Relaxed structures: CaMg2

Films of CaMg2 with (10-10) faces were cut to different thicknesses. Each has the bulk's composition, and bare surfaces. The in-plane lattice was held at the bulk's, and all atoms relaxed.

The (10-10) surface of CaMg2 (P63/mmc), 5.4 Å film, relaxed in r2SCAN:
12
Lattice="6.2732 0 0 0 9.9523 0 0 0 16.658" pbc="T T F"
Mg 3.137 2.488 6.455
Ca 0 0.55 6.601
Ca 0 4.426 6.601
Mg 1.505 7.464 7.603
Mg 4.768 7.464 7.603
Mg 3.137 0 8.329
Mg 3.137 4.976 8.329
Mg 1.505 2.488 9.055
Mg 4.768 2.488 9.055
Ca 0 5.526 10.057
Ca 0 9.402 10.057
Mg 3.137 7.464 10.203

The (10-10) surface of CaMg2 (P63/mmc), 10.8 Å film, relaxed in r2SCAN:
24
Lattice="6.2732 0 0 0 9.9523 0 0 0 22.0518" pbc="T T F"
Mg 3.137 2.488 6.483
Ca 0 0.593 6.618
Ca 0 4.383 6.618
Mg 1.54 7.464 7.487
Mg 4.733 7.464 7.487
Mg 3.137 4.987 8.318
Mg 3.137 9.942 8.318
Mg 1.543 2.488 9.209
Mg 4.73 2.488 9.209
Ca 0 5.587 10.151
Mg 3.137 7.464 10.192
Ca 0 9.341 10.151
Ca 3.137 0.611 11.901
Mg 0 2.488 11.86
Ca 3.137 4.365 11.901
Mg 1.594 7.464 12.843
Mg 4.679 7.464 12.843
Mg 0 0.011 13.734
Mg 0 4.966 13.734
Mg 1.597 2.488 14.565
Mg 4.676 2.488 14.565
Ca 3.137 5.569 15.433
Ca 3.137 9.359 15.433
Mg 0 7.464 15.569

The (10-10) surface of CaMg2 (P63/mmc), 16.2 Å film, relaxed in r2SCAN:
36
Lattice="6.2732 0 0 0 9.9523 0 0 0 27.4457" pbc="T T F"
Mg 3.137 2.488 6.43
Ca 0 0.599 6.565
Ca 0 4.377 6.565
Mg 1.531 7.464 7.459
Mg 4.742 7.464 7.459
Mg 3.137 4.984 8.295
Mg 3.137 9.945 8.295
Mg 1.54 2.488 9.192
Mg 4.734 2.488 9.192
Ca 0 5.582 10.109
Ca 0 9.346 10.109
Mg 3.137 7.464 10.159
Ca 3.137 0.619 11.901
Mg 0 2.488 11.876
Ca 3.137 4.357 11.901
Mg 1.583 7.464 12.807
Mg 4.69 7.464 12.807
Mg 0 0 13.723
Mg 0 4.976 13.723
Mg 1.583 2.488 14.638
Mg 4.69 2.488 14.638
Ca 3.137 5.595 15.545
Ca 3.137 9.333 15.545
Mg 0 7.464 15.57
Ca 0 0.606 17.337
Mg 3.137 2.488 17.287
Ca 0 4.37 17.337
Mg 1.54 7.464 18.254
Mg 4.734 7.464 18.254
Mg 3.137 0.008 19.151
Mg 3.137 4.969 19.151
Mg 1.531 2.488 19.986
Mg 4.742 2.488 19.986
Ca 0 5.576 20.88
Ca 0 9.353 20.88
Mg 3.137 7.464 21.016

The (10-10) surface of CaMg2 (P63/mmc), 16.2 Å film, relaxed in PBEsol:
36
Lattice="6.2283 0 0 0 9.8614 0 0 0 27.4457" pbc="T T F"
Mg 3.114 2.465 6.461
Ca 0 0.601 6.633
Ca 0 4.33 6.633
Mg 1.517 7.396 7.485
Mg 4.712 7.396 7.485
Mg 3.114 4.934 8.341
Mg 3.114 9.858 8.341
Mg 1.525 2.465 9.229
Mg 4.703 2.465 9.229
Ca 0 5.533 10.134
Ca 0 9.26 10.134
Mg 3.114 7.396 10.188
Ca 3.114 0.615 11.912
Mg 0 2.465 11.886
Ca 3.114 4.316 11.912
Mg 1.579 7.396 12.817
Mg 4.65 7.396 12.817
Mg 0 0 13.723
Mg 0 4.931 13.723
Mg 1.579 2.465 14.629
Mg 4.65 2.465 14.629
Ca 3.114 5.545 15.534
Ca 3.114 9.247 15.534
Mg 0 7.396 15.56
Ca 0 0.602 17.311
Mg 3.114 2.465 17.257
Ca 0 4.329 17.311
Mg 1.525 7.396 18.216
Mg 4.703 7.396 18.216
Mg 3.114 0.004 19.105
Mg 3.114 4.927 19.105
Mg 1.517 2.465 19.961
Mg 4.712 2.465 19.961
Ca 0 5.532 20.812
Ca 0 9.26 20.812
Mg 3.114 7.396 20.984
